Relaxed structures: Ti3Se2S4

Hydrostatic pressure was applied to Ti3Se2S4. The atoms and the lattice relaxed at each pressure.

Ti3Se2S4 (C2/m), relaxed in BEEF-vdW (VASP):
{"group": "C2/m", "cell": {"a": 6.016, "b": 10.416, "c": 6.304, "beta": 90.66}, "sites": [["S", "8j", 0.1708, 0.1652, 0.2216], ["Se", "4i", 0.167, 0.5, 0.2514], ["Ti", "2a", 0, 0, 0], ["Ti", "4g", 0, 0.3289, 0]]}

Ti3Se2S4 (C2/m), at 1 GPa, relaxed in r2SCAN+D3(BJ) (our DFT code):
{"group": "C2/m", "cell": {"a": 5.945, "b": 10.295, "c": 5.739, "beta": 90.63}, "sites": [["S", "8j", 0.1703, 0.1655, 0.2425], ["Se", "4i", 0.1676, 0.5, 0.2701], ["Ti", "2a", 0, 0, 0], ["Ti", "4g", 0, 0.329, 0]]}

Ti3Se2S4 (C2/m), at 1 GPa, relaxed in rVV10 (our DFT code):
{"group": "C2/m", "cell": {"a": 6.01, "b": 10.407, "c": 5.776, "beta": 90.75}, "sites": [["S", "8j", 0.1709, 0.1654, 0.2442], ["Se", "4i", 0.1681, 0.5, 0.2736], ["Ti", "2a", 0, 0, 0], ["Ti", "4g", 0, 0.3284, 0]]}

Ti3Se2S4 (C2/m), at 1 GPa, relaxed in BEEF-vdW (VASP):
{"group": "C2/m", "cell": {"a": 5.983, "b": 10.359, "c": 6.016, "beta": 90.96}, "sites": [["S", "8j", 0.1719, 0.1653, 0.2331], ["Se", "4i", 0.1688, 0.5, 0.2632], ["Ti", "2a", 0, 0, 0], ["Ti", "4g", 0, 0.3289, 0]]}

Ti3Se2S4 (C2/m), at 1 GPa, relaxed in HSE06+D3(BJ) (our DFT code):
{"group": "C2/m", "cell": {"a": 5.854, "b": 10.14, "c": 5.57, "beta": 90.59}, "sites": [["S", "8j", 0.1699, 0.1658, 0.2503], ["Se", "4i", 0.168, 0.5, 0.2777], ["Ti", "2a", 0, 0, 0], ["Ti", "4g", 0, 0.3294, 0]]}

Ti3Se2S4 (C2/m), at 2 GPa, relaxed in r2SCAN+D3(BJ) (our DFT code):
{"group": "C2/m", "cell": {"a": 5.921, "b": 10.254, "c": 5.654, "beta": 90.58}, "sites": [["S", "8j", 0.17, 0.1656, 0.2466], ["Se", "4i", 0.1675, 0.5, 0.2737], ["Ti", "2a", 0, 0, 0], ["Ti", "4g", 0, 0.3289, 0]]}

Ti3Se2S4 (C2/m), at 2 GPa, relaxed in rVV10 (our DFT code):
{"group": "C2/m", "cell": {"a": 5.984, "b": 10.362, "c": 5.706, "beta": 90.7}, "sites": [["S", "8j", 0.1707, 0.1655, 0.2478], ["Se", "4i", 0.1681, 0.5, 0.2766], ["Ti", "2a", 0, 0, 0], ["Ti", "4g", 0, 0.3284, 0]]}

Ti3Se2S4 (C2/m), at 2 GPa, relaxed in BEEF-vdW (VASP):
{"group": "C2/m", "cell": {"a": 5.955, "b": 10.312, "c": 5.854, "beta": 90.86}, "sites": [["S", "8j", 0.1714, 0.1655, 0.2403], ["Se", "4i", 0.1687, 0.5, 0.2697], ["Ti", "2a", 0, 0, 0], ["Ti", "4g", 0, 0.3289, 0]]}

Ti3Se2S4 (C2/m), at 2 GPa, relaxed in HSE06+D3(BJ) (our DFT code):
{"group": "C2/m", "cell": {"a": 5.832, "b": 10.098, "c": 5.505, "beta": 90.55}, "sites": [["S", "8j", 0.1698, 0.1658, 0.2537], ["Se", "4i", 0.1679, 0.5, 0.2806], ["Ti", "2a", 0, 0, 0], ["Ti", "4g", 0, 0.3293, 0]]}

Ti3Se2S4 (C2/m), at 4 GPa, relaxed in r2SCAN+D3(BJ) (our DFT code):
{"group": "C2/m", "cell": {"a": 5.875, "b": 10.175, "c": 5.543, "beta": 90.52}, "sites": [["S", "8j", 0.1697, 0.1657, 0.2526], ["Se", "4i", 0.1675, 0.5, 0.2788], ["Ti", "2a", 0, 0, 0], ["Ti", "4g", 0, 0.3289, 0]]}

Ti3Se2S4 (C2/m), at 4 GPa, relaxed in rVV10 (our DFT code):
{"group": "C2/m", "cell": {"a": 5.935, "b": 10.278, "c": 5.603, "beta": 90.63}, "sites": [["S", "8j", 0.1703, 0.1656, 0.2534], ["Se", "4i", 0.1681, 0.5, 0.2811], ["Ti", "2a", 0, 0, 0], ["Ti", "4g", 0, 0.3285, 0]]}

Ti3Se2S4 (C2/m), at 4 GPa, relaxed in BEEF-vdW (VASP):
{"group": "C2/m", "cell": {"a": 5.905, "b": 10.227, "c": 5.676, "beta": 90.65}, "sites": [["S", "8j", 0.1703, 0.1656, 0.249], ["Se", "4i", 0.1681, 0.5, 0.2771], ["Ti", "2a", 0, 0, 0], ["Ti", "4g", 0, 0.3288, 0]]}

Ti3Se2S4 (C2/m), at 4 GPa, relaxed in HSE06+D3(BJ) (our DFT code):
{"group": "C2/m", "cell": {"a": 5.785, "b": 10.02, "c": 5.413, "beta": 90.51}, "sites": [["S", "8j", 0.1695, 0.1659, 0.2591], ["Se", "4i", 0.1679, 0.5, 0.285], ["Ti", "2a", 0, 0, 0], ["Ti", "4g", 0, 0.3293, 0]]}
